Al4Zr4TeSe3 (I4mm)

This crystal was modelled from ScZrTe (P4/nmm) by replacing Sc by Al, then replacing 75% of the Te by Se in an ordered pattern.

Method
VASP relaxed the cell in r2SCAN, with PBE PAW potentials (Al, Se, Zr_sv, Te), a 450 eV cutoff, Gaussian smearing of 0.1 eV. A copy was also relaxed with PBEsol (VASP).

Computing times, on virtual CPUs of a shared Intel Xeon server
Method | k-points | One run
r2SCAN (VASP) | 6×6×6 | not given
r2SCAN (GPAW) | 6×6×6 | 5.1 min on 6 CPUs
PBEsol (VASP) | 6×6×6 | not given
SCAN+rVV10 (VASP) | 6×6×6 | not given
One run is the wall time to compute the 12-atom cell from scratch, at fixed geometry with those k-points, plus any analysis of its bands, orbitals and charges, which differs between methods.

The density of states is a broadened average over interpolated bands, and can be 20% or more from the value at the Fermi level itself.

Structure
The crystal is tetragonal (I4mm). Its primitive cell in fractional coordinates:
a, b, c = 6.388, 6.388, 7.742 Å; α, β, γ = 114.36°, 114.36°, 90°
Al 0.9013 0.9013 0.3025
Al 0.4013 0.4013 0.3025
Al 0.5954 0.0954 0.6909
Al 0.1091 0.6091 0.7182
Zr 0.9984 0.9976 0.9961
Zr 0.4976 0.4984 0.9961
Zr 0.9984 0.4984 0.9961
Zr 0.4976 0.9976 0.9961
Se 0.1005 0.1005 0.7009
Se 0.6005 0.6005 0.7009
Se 0.3967 0.8967 0.2933
Te 0.9032 0.4032 0.3064

Properties
Method | Formation energy (eV/atom) | Volume per atom (Å³) | Density of states within 0.4 eV of E_F (states/eV per atom)
r2SCAN | −0.359 | 21.38 | 0.66
PBEsol | −0.377 | 20.74 | 0.68

It has no band gap in r2SCAN, and the states at the Fermi level are mainly Zr d. The machine-learned potential MACE-MPA-0 has no result, as it relaxes the crystal to another structure.

Stability
Its r2SCAN energy of mixing from AlZrTe and AlZrSe in the P4/nmm structure is +12 meV/atom.